Magnetic moments of BaCo2Si2O8 (P1)

The starting structure is that of BaAl2Si2O8 (P-3), with Al replaced by Co.

VASP relaxed the atoms and the lattice in PBE+U, with PBE PAW potentials (O, Si, Co, Ba_sv_GW), a 520 eV cutoff, Gaussian smearing of 0.05 eV, U = 3.32 eV on Co d and 5×5×3 k-points along the computed cell's own vectors. r2SCAN was run once at that geometry, with no U, from the same starting spins. The spins are collinear and spin–orbit coupling is left out, so no moment has an orbital part. An atom's moment is the part within a sphere round it, so the atoms' moments needn't add up to the cell's. In a test, such moments on V to Ni lay typically 0.2 to 0.4 μB from measured ordered moments. In a test, a search of spin orders like the one below ended with antiparallel spins for three in four known antiferromagnets, and with parallel ones for seven in eight ferromagnets.

Computing times, on virtual CPUs of a shared Intel Xeon server
Method | k-points | Work | Runs | Total CPU time
PBE+U (VASP) | 5×5×3 | 1 cell of 13 atoms, relaxed | 32 | 9.1 h
r2SCAN (VASP) | 5×5×3 | 1 cell of 13 atoms, fixed geometry | 1 | 44 min
A total includes any relaxation, mostly from another method's geometry, and further runs for band edges, spin states, other properties or references, whose cells and meshes can differ.

The PBE+U formation energy is against the pure elements, each relaxed by the same method but with no U on Co. It includes the fitted corrections of Wang et al. (2021) that the Materials Project uses: −0.687 eV for each O and −1.638 eV for each Co. In a test on known compounds, such values lay typically 0.05 eV per atom from measured enthalpies, and over 0.18 in one case of ten. It doesn't show whether the crystal is stable against other compounds.

The crystal is triclinic, P1 (No. 1), with a = 5.354 Å, b = 5.407 Å, c = 8.078 Å, α = 88.7°, β = 89.6°, γ = 60.3°. These and the sites are of the conventional cell, and the computed one has 13 atoms.

Element | Site | Position | Spin moment in PBE+U (μB) | Spin moment in r2SCAN (μB)
O | 1a | 0.6977, 0.6755, 0.5230 | 0.24 | 0.26
O | 1a | 0.3720, 0.3213, 0.4796 | 0.24 | 0.27
O | 1a | 0.0181, 0.3816, 0.2219 | 0.14 | 0.16
O | 1a | 0.5758, 0.0097, 0.2049 | 0.16 | 0.17
O | 1a | 0.4042, 0.5665, 0.1984 | 0.17 | 0.19
O | 1a | 0.9801, 0.5987, 0.8064 | 0.17 | 0.19
O | 1a | 0.4117, 0.9853, 0.7881 | 0.14 | 0.15
O | 1a | 0.5964, 0.4260, 0.7911 | 0.16 | 0.17
Si | 1a | 0.6652, 0.6759, 0.7241 | 0.02 | 0.02
Si | 1a | 0.3374, 0.3199, 0.2791 | 0.02 | 0.02
Co | 1a | 0.6555, 0.6565, 0.3072 | 3.07 | 3.02
Co | 1a | 0.3186, 0.3508, 0.6964 | 3.07 | 3.02
Ba | 1a | 0.9934, 0.0133, 0.0019 | 0.01 | 0.00

Net spin moment of the 13-atom cell: PBE+U gives 8.00 μB, r2SCAN gives 8.00 μB
Formation energy: PBE+U gives −2.532 eV/atom
Volume: PBE+U gives 15.63 Å³ per atom

In PBE+U the state given has parallel spins, and a gap at the computed k-points. Its spins started with sizes of 4 μB on Co. The crystal was first relaxed from a start with parallel spins, and two other patterns of signs were then tried at that geometry. The first state was taken further. The nearest other had antiparallel spins that cancel, and lay within 1 meV per atom of Co of it, above or below. So small a difference leaves the true order open. While the symmetry was kept, the lowest of these states had partly filled d levels and no gap. So it was relaxed again with no symmetry, which lets the d orbitals fill otherwise. That lowered it by 46 meV per atom, and gave the structure and values here. The orders weren't compared again. Any distortions of under 0.02 Å were then averaged out. The crystal started in the space group P-3 and ended in P1. That change may belong to this one state at 0 K, and need not be seen in a sample.